Computed properties of K2CaTa2O7 (I4/mmm)

K2CaTa2O7 was built from K2SrTa2O7 (I4/mmm) by replacing Sr by Ca.

How was it computed?
Structure relaxed by r2SCAN in our DFT code. Also run on that structure: the hybrid HSE06 (VASP). Relaxed separately: PBEsol (our DFT code) and the machine-learned potential MACE-MPA-0.

Computing times, on virtual CPUs of a shared AMD EPYC server
Method | k-points | One run
r2SCAN (our DFT code) | 6×6×6 | 38 s on 1 CPU
PBEsol (our DFT code) | 6×6×6 | 24 s on 1 CPU
r2SCAN+D3(BJ) (our DFT code) | 6×6×6 | 21 s on 1 CPU
HSE03 (VASP) | 3×3×3 | not given
HSE06 (VASP) | 4×4×4 | not given
MACE-MPA-0 | n/a | under 1 s on 1 CPU
One run is the wall time to compute the 12-atom cell from scratch, at fixed geometry with those k-points, plus any analysis of its bands, orbitals and charges, which differs between methods. Semilocal runs correct the energies, forces and stresses of HSE06 (VASP) for a coarse k-mesh, and a single run's time leaves them out.

A machine-learned potential finds that this structure, once disturbed, distorts and gains at least 18 meV per atom. The HSE06 k-mesh is coarse, which can put its gap about 0.05 eV off.

Where are the atoms?
data_K2CaTa2O7
_symmetry_space_group_name_H-M 'I4/mmm'
_symmetry_Int_Tables_number 139
_cell_length_a 3.958
_cell_length_b 3.958
_cell_length_c 21.666
_cell_angle_alpha 90
_cell_angle_beta 90
_cell_angle_gamma 90
loop_
_atom_site_label
_atom_site_fract_x
_atom_site_fract_y
_atom_site_fract_z
O1 0 0 0.5
O2 0 0 0.319
O3 0 0.5 0.0851
K1 0 0 0.1932
Ca1 0 0 0
Ta1 0 0 0.4048

Ta has 6 O at 1.86 to 2.06 Å.

What does the calculation predict?
Property | r2SCAN | HSE06 | PBEsol | MACE-MPA-0
Band gap (eV) | 2.59 | 3.53 | 2.06 | n/a
Formation energy (eV/atom) | −2.969 | n/a | −2.778 | −2.874
Volume per atom (Å³) | 14.14 | n/a | 14.05 | 14.67
Bulk modulus (GPa) | n/a | n/a | 107 | 100
Harmonic-mean electron mass (m_e) | 0.461 | n/a | 0.428 | n/a
Mean electronic permittivity | 3.83 | n/a | 4.18 | n/a

In r2SCAN the gap is indirect; the valence edge is mainly O p; the conduction edge is mainly Ta d.

What is known of its stability?
At 0 K, r2SCAN finds it unstable, with imaginary vibration at the zone centre (down to 83i cm⁻¹).